Relaxed structures: TiSn3S2Se6

One point defect at a time was put into TiSn3S2Se6: Se-on-S antisite (site 2 of 2); Ti-on-Sn antisite (site 2 of 3). The perfect cell has 36 atoms. Its lattice was held, and the atoms relaxed.

TiSn3S2Se6 (P3m1), relaxed in r2SCAN+D3(BJ):
{"group": "P3m1", "cell": {"a": 3.722, "c": 24.429}, "sites": [["S", "1b", "1/3", "2/3", 0.067], ["S", "1c", "2/3", "1/3", 0.1881], ["Se", "1b", "1/3", "2/3", 0.3129], ["Se", "1b", "1/3", "2/3", 0.5566], ["Se", "1b", "1/3", "2/3", 0.8132], ["Se", "1c", "2/3", "1/3", 0.4383], ["Se", "1c", "2/3", "1/3", 0.6816], ["Se", "1c", "2/3", "1/3", 0.9422], ["Sn", "1a", 0, 0, 0.0078], ["Sn", "1a", 0, 0, 0.2473], ["Sn", "1a", 0, 0, 0.7474], ["Ti", "1a", 0, 0, 0.4974]]}

TiSn3S2Se6 (P3m1), relaxed in rVV10:
{"group": "P3m1", "cell": {"a": 3.805, "c": 24.064}, "sites": [["S", "1b", "1/3", "2/3", 0.1846], ["S", "1c", "2/3", "1/3", 0.07], ["Se", "1b", "1/3", "2/3", 0.4367], ["Se", "1b", "1/3", "2/3", 0.6797], ["Se", "1b", "1/3", "2/3", 0.9403], ["Se", "1c", "2/3", "1/3", 0.3142], ["Se", "1c", "2/3", "1/3", 0.5577], ["Se", "1c", "2/3", "1/3", 0.8168], ["Sn", "1a", 0, 0, 0.0086], ["Sn", "1a", 0, 0, 0.246], ["Sn", "1a", 0, 0, 0.7482], ["Ti", "1a", 0, 0, 0.4972]]}

A neutral Se-on-S antisite (site 2 of 2) in TiSn3S2Se6 (P3m1), 36-atom cell, relaxed in r2SCAN+D3(BJ):
{"group": "P31m", "cell": {"a": 6.447, "c": 24.429}, "sites": [["S", "2b", "1/3", "2/3", 0.8103], ["S", "3c", 0, 0.3341, 0.9343], ["Se", "1a", 0, 0, 0.059], ["Se", "1a", 0, 0, 0.3187], ["Se", "1a", 0, 0, 0.561], ["Se", "1a", 0, 0, 0.8164], ["Se", "2b", "1/3", "2/3", 0.0591], ["Se", "2b", "1/3", "2/3", 0.3187], ["Se", "2b", "1/3", "2/3", 0.561], ["Se", "3c", 0, 0.3322, 0.6853], ["Se", "3c", 0, 0.3333, 0.1872], ["Se", "3c", 0, 0.3333, 0.4427], ["Sn", "3c", 0, 0.6632, 0.751], ["Sn", "3c", 0, 0.6666, 0.9936], ["Sn", "3c", 0, 0.6667, 0.2529], ["Ti", "3c", 0, 0.6666, 0.5019]]}

A neutral Se-on-S antisite (site 2 of 2) in TiSn3S2Se6 (P3m1), 36-atom cell, relaxed in rVV10:
{"group": "P31m", "cell": {"a": 6.591, "c": 24.064}, "sites": [["S", "2b", "1/3", "2/3", 0.8138], ["S", "3c", 0, 0.3344, 0.9314], ["Se", "1a", 0, 0, 0.0609], ["Se", "1a", 0, 0, 0.3206], ["Se", "1a", 0, 0, 0.5625], ["Se", "1a", 0, 0, 0.8204], ["Se", "2b", "1/3", "2/3", 0.0611], ["Se", "2b", "1/3", "2/3", 0.3205], ["Se", "2b", "1/3", "2/3", 0.5625], ["Se", "3c", 0, 0.3324, 0.684], ["Se", "3c", 0, 0.3333, 0.1835], ["Se", "3c", 0, 0.3333, 0.4416], ["Sn", "3c", 0, 0.6627, 0.7524], ["Sn", "3c", 0, 0.6665, 0.9928], ["Sn", "3c", 0, 0.6667, 0.2521], ["Ti", "3c", 0, 0.6665, 0.5021]]}

A neutral Ti-on-Sn antisite (site 2 of 3) in TiSn3S2Se6 (P3m1), 36-atom cell, spin-polarized, relaxed in r2SCAN+D3(BJ):
{"group": "P31m", "cell": {"a": 6.447, "c": 24.429}, "sites": [["S", "3c", 0, 0.3333, 0.8119], ["S", "3c", 0, 0.6665, 0.9346], ["Se", "3c", 0, 0.3128, 0.3162], ["Se", "3c", 0, 0.3331, 0.0595], ["Se", "3c", 0, 0.3335, 0.5604], ["Se", "3c", 0, 0.6667, 0.687], ["Se", "3c", 0, 0.6667, 0.442], ["Se", "3c", 0, 0.6726, 0.1886], ["Sn", "1a", 0, 0, 0.7527], ["Sn", "1a", 0, 0, 0.9939], ["Sn", "2b", "1/3", "2/3", 0.2563], ["Sn", "2b", "1/3", "2/3", 0.7527], ["Sn", "2b", "1/3", "2/3", 0.9939], ["Ti", "1a", 0, 0, 0.244], ["Ti", "1a", 0, 0, 0.5014], ["Ti", "2b", "1/3", "2/3", 0.5009]]}

A neutral Ti-on-Sn antisite (site 2 of 3) in TiSn3S2Se6 (P3m1), 36-atom cell, spin-polarized, relaxed in rVV10:
{"group": "P31m", "cell": {"a": 6.591, "c": 24.064}, "sites": [["S", "3c", 0, 0.3334, 0.8141], ["S", "3c", 0, 0.6669, 0.9316], ["Se", "3c", 0, 0.3048, 0.3196], ["Se", "3c", 0, 0.3335, 0.0615], ["Se", "3c", 0, 0.3337, 0.5612], ["Se", "3c", 0, 0.6668, 0.6842], ["Se", "3c", 0, 0.667, 0.4403], ["Se", "3c", 0, 0.6778, 0.1874], ["Sn", "1a", 0, 0, 0.7528], ["Sn", "1a", 0, 0, 0.9934], ["Sn", "2b", "1/3", "2/3", 0.2586], ["Sn", "2b", "1/3", "2/3", 0.7527], ["Sn", "2b", "1/3", "2/3", 0.9932], ["Ti", "1a", 0, 0, 0.243], ["Ti", "1a", 0, 0, 0.5014], ["Ti", "2b", "1/3", "2/3", 0.5002]]}
